Computed properties of NbPt5Zn2 (I4/mmm)

NbPt5Zn2 was built from NbPt5Cu2 (I4/mmm) by replacing Cu by Zn.

How was it computed?
We optimised the atoms and lattice with plane-wave r2SCAN in VASP, keeping the symmetry. We then ran RPA@r2SCAN (VASP) on the result. For comparison we relaxed it with the machine-learned potential PET-OMAD-S.

Computing times, on virtual CPUs of a shared Intel Xeon server
Method | k-points | One run
r2SCAN (VASP) | 10×10×10 | 2.7 min on 8 CPUs
MS-PBEl (VASP) | 10×10×10 | 6.1 min on 4 CPUs
RPA@r2SCAN (VASP) | n/a | 4.6 h on 16 CPUs
PET-OMAD-S | n/a | under 1 s on 1 CPU
One run is the wall time to compute the 8-atom cell from scratch, at fixed geometry with those k-points, plus any analysis of its bands, orbitals and charges, which differs between methods. The RPA's time for a cell covers about twenty starts of its program, on the primitive cell and several k-meshes, which count as one run.

The RPA's numerical error is about 5 meV per atom in a crystal with a clear gap and 15 in one without, or at times three times that, so it doesn't resolve smaller differences. The density of states is a broadened average over interpolated bands, and can be 20% or more from the value at the Fermi level itself.

Where are the atoms?
The crystal is tetragonal (I4/mmm). Its primitive cell in POSCAR format:
NbPt5Zn2
1.0
0 -3.9662 0
-3.9662 0 0
1.9831 -1.9831 -7.6221
Zn Nb Pt
2 1 5
Direct
0.254 0.746 0.4919
0.746 0.254 0.5081
0 0 0
0.5 0.5 0
0.6289 0.8711 0.7423
0.3711 0.1289 0.2577
0.1289 0.3711 0.7423
0.8711 0.6289 0.2577

What is known of its stability?
At 0 K, PET-OMAD-S finds no imaginary vibration in a supercell of 32 atoms.

What does the calculation predict?
Formation energy (eV/atom): r2SCAN gives −0.655, RPA@r2SCAN gives −0.652, PET-OMAD-S gives −0.604
Volume per atom (Å³): r2SCAN gives 14.99, PET-OMAD-S gives 14.70
Bulk modulus (GPa): PET-OMAD-S gives 212
Density of states at E_F (states/eV per atom): r2SCAN gives 0.37

It has no band gap in r2SCAN, and the states at the Fermi level are mainly Pt d and Nb d.